Relaxed structures: ZrPtS2Se2

One point defect at a time was put into ZrPtS2Se2: Se-on-S antisite (next to 3 Zr); Se vacancy (next to 3 Pt); Se-on-Pt antisite. The perfect cell has 24 atoms. Its lattice was held, and the atoms relaxed.

A neutral Se-on-S antisite (next to 3 Zr) in ZrPtS2Se2 (P3m1), 24-atom cell, relaxed in r2SCAN+D3(BJ) (VASP):
{"group": "P3m1", "cell": {"a": 7.336, "c": 11.302}, "sites": [["Pt", "1b", "1/3", "2/3", 0.4926], ["Pt", "3d", 0.3335, 0.1667, 0.4943], ["S", "1a", 0, 0, 0.3897], ["S", "3d", 0.0001, 0.5001, 0.8712], ["S", "3d", 0.5006, 0.0012, 0.3891], ["Se", "1a", 0, 0, 0.8552], ["Se", "1c", "2/3", "1/3", 0.1431], ["Se", "1c", "2/3", "1/3", 0.6103], ["Se", "3d", 0.1663, 0.3326, 0.1418], ["Se", "3d", 0.1675, 0.3351, 0.6094], ["Zr", "1b", "1/3", "2/3", 0.9967], ["Zr", "3d", 0.3359, 0.1679, 0.9983]]}

A neutral Se-on-S antisite (next to 3 Zr) in ZrPtS2Se2 (P3m1), 24-atom cell, relaxed in rev-vdW-DF2 (VASP):
{"group": "P3m1", "cell": {"a": 7.351, "c": 11.187}, "sites": [["Pt", "1b", "1/3", "2/3", 0.492], ["Pt", "3d", 0.3335, 0.1667, 0.494], ["S", "1a", 0, 0, 0.3873], ["S", "3d", 0.0004, 0.5002, 0.8688], ["S", "3d", 0.5007, 0.0013, 0.3866], ["Se", "1a", 0, 0, 0.8517], ["Se", "1c", "2/3", "1/3", 0.1464], ["Se", "1c", "2/3", "1/3", 0.6131], ["Se", "3d", 0.1662, 0.3324, 0.1449], ["Se", "3d", 0.1676, 0.3353, 0.612], ["Zr", "1b", "1/3", "2/3", 0.9966], ["Zr", "3d", 0.3362, 0.1681, 0.9981]]}

A neutral Se vacancy (next to 3 Pt) in ZrPtS2Se2 (P3m1), 24-atom cell, relaxed in r2SCAN+D3(BJ) (VASP):
{"group": "P3m1", "cell": {"a": 7.336, "c": 11.302}, "sites": [["Pt", "1a", 0, 0, 0.4924], ["Pt", "3d", 0.0013, 0.5007, 0.4908], ["S", "1c", "2/3", "1/3", 0.3941], ["S", "1c", "2/3", "1/3", 0.8693], ["S", "3d", 0.1661, 0.3322, 0.8698], ["S", "3d", 0.1694, 0.3389, 0.3912], ["Se", "1b", "1/3", "2/3", 0.1402], ["Se", "3d", 0.3321, 0.166, 0.6097], ["Se", "3d", 0.3345, 0.1673, 0.1413], ["Zr", "1a", 0, 0, 0.9976], ["Zr", "3d", 0.0007, 0.5003, 0.995]]}

A neutral Se vacancy (next to 3 Pt) in ZrPtS2Se2 (P3m1), 24-atom cell, relaxed in rev-vdW-DF2 (VASP):
{"group": "P3m1", "cell": {"a": 7.351, "c": 11.187}, "sites": [["Pt", "1c", "2/3", "1/3", 0.4913], ["Pt", "3d", 0.1655, 0.331, 0.4898], ["S", "1b", "1/3", "2/3", 0.3909], ["S", "1b", "1/3", "2/3", 0.8673], ["S", "3d", 0.3285, 0.1643, 0.3878], ["S", "3d", 0.3353, 0.1676, 0.8683], ["Se", "1a", 0, 0, 0.1439], ["Se", "3d", 0.002, 0.501, 0.1453], ["Se", "3d", 0.5005, 0.001, 0.6118], ["Zr", "1c", "2/3", "1/3", 0.9989], ["Zr", "3d", 0.1662, 0.3325, 0.9951]]}

A neutral Se-on-Pt antisite in ZrPtS2Se2 (P3m1), 24-atom cell, relaxed in r2SCAN+D3(BJ) (VASP):
{"group": "P3m1", "cell": {"a": 7.336, "c": 11.302}, "sites": [["Pt", "3d", 0.0016, 0.5008, 0.4953], ["S", "1c", "2/3", "1/3", 0.3906], ["S", "1c", "2/3", "1/3", 0.869], ["S", "3d", 0.166, 0.3321, 0.8691], ["S", "3d", 0.179, 0.3581, 0.3828], ["Se", "1a", 0, 0, 0.492], ["Se", "1b", "1/3", "2/3", 0.1381], ["Se", "1b", "1/3", "2/3", 0.6124], ["Se", "3d", 0.3338, 0.1669, 0.1405], ["Se", "3d", 0.3425, 0.1713, 0.6179], ["Zr", "1a", 0, 0, 0.9963], ["Zr", "3d", 0.0004, 0.5002, 0.9951]]}

A neutral Se-on-Pt antisite in ZrPtS2Se2 (P3m1), 24-atom cell, relaxed in rev-vdW-DF2 (VASP):
{"group": "P3m1", "cell": {"a": 7.351, "c": 11.187}, "sites": [["Pt", "3d", 0.0014, 0.5007, 0.4945], ["S", "1c", "2/3", "1/3", 0.3875], ["S", "1c", "2/3", "1/3", 0.8667], ["S", "3d", 0.166, 0.332, 0.867], ["S", "3d", 0.1787, 0.3575, 0.3795], ["Se", "1a", 0, 0, 0.4914], ["Se", "1b", "1/3", "2/3", 0.1416], ["Se", "1b", "1/3", "2/3", 0.6147], ["Se", "3d", 0.3338, 0.1669, 0.1439], ["Se", "3d", 0.3436, 0.1718, 0.6205], ["Zr", "1a", 0, 0, 0.9964], ["Zr", "3d", 0.0004, 0.5002, 0.9951]]}
